Computed properties of Zr3SiN (Cmcm)

The starting structure is a calculated one, made by putting other elements into a structure from the Materials Project or the Crystallography Open Database and relaxing it with the learned potential PET-OMat.

How was it computed?
r2SCAN: meta-GGA DFT (our DFT code), gave the structure
PBEsol: plane-wave DFT (our DFT code), relaxed for itself
PET-MAD-S 1.6: machine-learned potential, relaxed for itself

Computing times, on virtual CPUs of a shared Intel Xeon server
Method | k-points | One run
r2SCAN (our DFT code) | 11×11×4 | 1.9 min on 2 CPUs
r2SCAN (VASP) | 11×11×4 | not given
PBEsol (our DFT code) | 11×11×4 | 78 s on 2 CPUs
r2SCAN+SOC (our DFT code) | 11×11×4 | 86 s on 8 CPUs
MGGAC (VASP) | 11×11×4 | not given
HSE06 (our DFT code) | 10×10×4 | 2.1 min on 8 CPUs
HSEsol (our DFT code) | 10×10×4 | 2.1 min on 8 CPUs
PET-MAD-S 1.6 | n/a | under 1 s on 1 CPU
One run is the wall time to compute the 10-atom cell from scratch, at fixed geometry with those k-points, plus any analysis of its bands, orbitals and charges, which differs between methods.

The density of states is a broadened average over interpolated bands, and can be 20% or more from the value at the Fermi level itself.

Where are the atoms?
The crystal is orthorhombic (Cmcm). Its primitive cell in JSON:
{"lattice_angstrom": [[1.7339, -5.5675, 0.0], [1.7339, 5.5675, 0.0], [0.0, 0.0, 8.6044]], "species": ["N", "N", "Si", "Si", "Zr", "Zr", "Zr", "Zr", "Zr", "Zr"], "fractional": [[0.0, 0.0, 0.0], [0.0, 0.0, 0.5], [0.2538, 0.7462, 0.25], [0.7462, 0.2538, 0.75], [0.9409, 0.0591, 0.25], [0.0591, 0.9409, 0.75], [0.6311, 0.3689, 0.0531], [0.3689, 0.6311, 0.9469], [0.3689, 0.6311, 0.5531], [0.6311, 0.3689, 0.4469]]}

What does the calculation predict?
Formation energy (eV/atom): r2SCAN gives −1.311, PBEsol gives −1.313, PET-MAD-S 1.6 gives −1.324
Volume per atom (Å³): r2SCAN gives 16.61, PBEsol gives 16.20, PET-MAD-S 1.6 gives 16.66
Bulk modulus (GPa): PBEsol gives 174, PET-MAD-S 1.6 gives 140
Density of states at E_F (states/eV per atom): r2SCAN gives 0.43, PBEsol gives 0.46

It has no band gap in r2SCAN, and the states at the Fermi level are mainly Zr d. It has none in HSE06 or HSEsol either.

What is known of its stability?
At 0 K, PBEsol finds no imaginary vibration at the zone centre.